Computed properties of V8Al2C3N3 (P3m1)

This crystal was built from Ti8Al2C3N3 (P3m1; itself made from Ti4AlN3 by substitution) by replacing Ti by V.

PBE: plane-wave DFT (VASP), gave the structure
PET-OMat-S: machine-learned potential, relaxed for itself

Computing times, on virtual CPUs of a shared server
Method | k-points | One run
PBE (VASP) | 12×12×1 | 1.9 min on 6 CPUs
PET-OMat-S | n/a | under 1 s on 1 CPU
One run is the wall time to compute the 16-atom cell from scratch, at fixed geometry with those k-points, plus any analysis of its bands, orbitals and charges, which differs between methods.

The density of states is a broadened average over interpolated bands, and can be 20% or more from the value at the Fermi level itself. The formation energy's elemental references include diamond-cubic C.

The crystal is trigonal (P3m1). Its primitive cell in POSCAR format:
V8Al2C3N3
1.0
2.9248 0 0
-1.4624 2.533 0
0 0 22.6551
C N Al V
3 3 2 8
Direct
0.6667 0.3333 0.6073
0 0 0.392
0.6667 0.3333 0.8937
0 0 0.1073
0.3333 0.6667 0.4996
0.3333 0.6667 0.0014
0 0 0.7505
0.6667 0.3333 0.249
0.6667 0.3333 0.444
0 0 0.5552
0.3333 0.6667 0.6531
0.3333 0.6667 0.151
0.3333 0.6667 0.8476
0 0 0.9455
0.3333 0.6667 0.3461
0.6667 0.3333 0.0566

Method | Formation energy (eV/atom) | Volume per atom (Å³) | Bulk modulus (GPa) | Density of states within 0.4 eV of E_F (states/eV per atom)
PBE | −0.746 | 10.49 | n/a | 0.60
PET-OMat-S | −0.759 | 10.42 | 211 | n/a

It has no band gap in PBE, and the states at the Fermi level are mainly V d. The tight-binding model GFN1-xTB has no result, as its cell changes shape by over a third as it relaxes.

At 0 K, PET-OMat-S finds no imaginary vibration in a supercell of 64 atoms.